Crystal record: TlGa3Te4S4 (P1)

TlGa3Te4S4 was derived from TlTeS (P1) by replacing 75% of the Tl by Ga in an ordered pattern.

How was it computed?
We optimised the atoms and lattice with plane-wave HSE06 in our DFT code. We then ran the hybrid HSE12+SOC (our DFT code) on the result. For comparison we relaxed it with r2SCAN (our DFT code).

Computing times, on virtual CPUs of a shared AMD EPYC server
Method | k-points | One run
HSE06 (our DFT code) | 4×4×4 | 2.3 min on 4 CPUs
HSE06 (VASP) | 3×3×3 | not given
r2SCAN (our DFT code) | 4×4×4 | 3.4 min on 1 CPU
LAK (VASP) | 4×4×4 | not given
HSE12+SOC (our DFT code) | 2×2×2 | 3.3 min on 4 CPUs
One run is the wall time to compute the 12-atom cell from scratch, at fixed geometry with those k-points, plus any analysis of its bands, orbitals and charges, which differs between methods. Semilocal runs correct the energies, forces and stresses of HSE06 (VASP) for a coarse k-mesh, and a single run's time leaves them out.

An atom moved by 1.2 Å as the cell relaxed, so its bonds may not be those that it was built with. The formation energy's elemental references include the S8 molecule. HSE12 is a refit of the screened hybrid HSE06, with more exact exchange.

Where are the atoms?
The crystal is triclinic (P1). Its primitive cell in POSCAR format:
TlGa3Te4S4
1.0
2.515 -2.4856 -5.6113
2.7059 -3.8541 5.7521
-4.1604 -6.5388 0.1533
S Te Tl Ga
4 4 1 3
Direct
0.2433 0.2894 0.1193
0.7234 0.7824 0.6
0.5494 0.2316 0.7447
0.0465 0.6353 0.2879
0.1667 0.5222 0.8482
0.666 0.0382 0.3261
0.1002 0.8237 0.5012
0.6265 0.3596 0.9966
0.9178 0.9366 0.9784
0.4332 0.4771 0.5652
0.4332 0.6361 0.2073
0.9604 0.279 0.5228

What is known of its stability?
At 0 K, the machine-learned potential PET-OMat-S finds no imaginary vibration in a supercell of 24 atoms.

What does the calculation predict?
Method | Band gap (eV) | Formation energy (eV/atom) | Volume per atom (Å³)
HSE06 | 0.79 | −0.076 | 28.57
r2SCAN | 0.20 | −0.098 | 27.82
HSE12+SOC | 0.91 | n/a | n/a

In HSE06 the gap is indirect. PBEsol in the program GPAW disagrees on the volume per atom, giving 25.00 Å³. LDA in our DFT code has no result, as its relaxation didn't settle in 14 steps. Local-orbital LDA in the program CP2K has no result, as its relaxation didn't settle in 14 steps.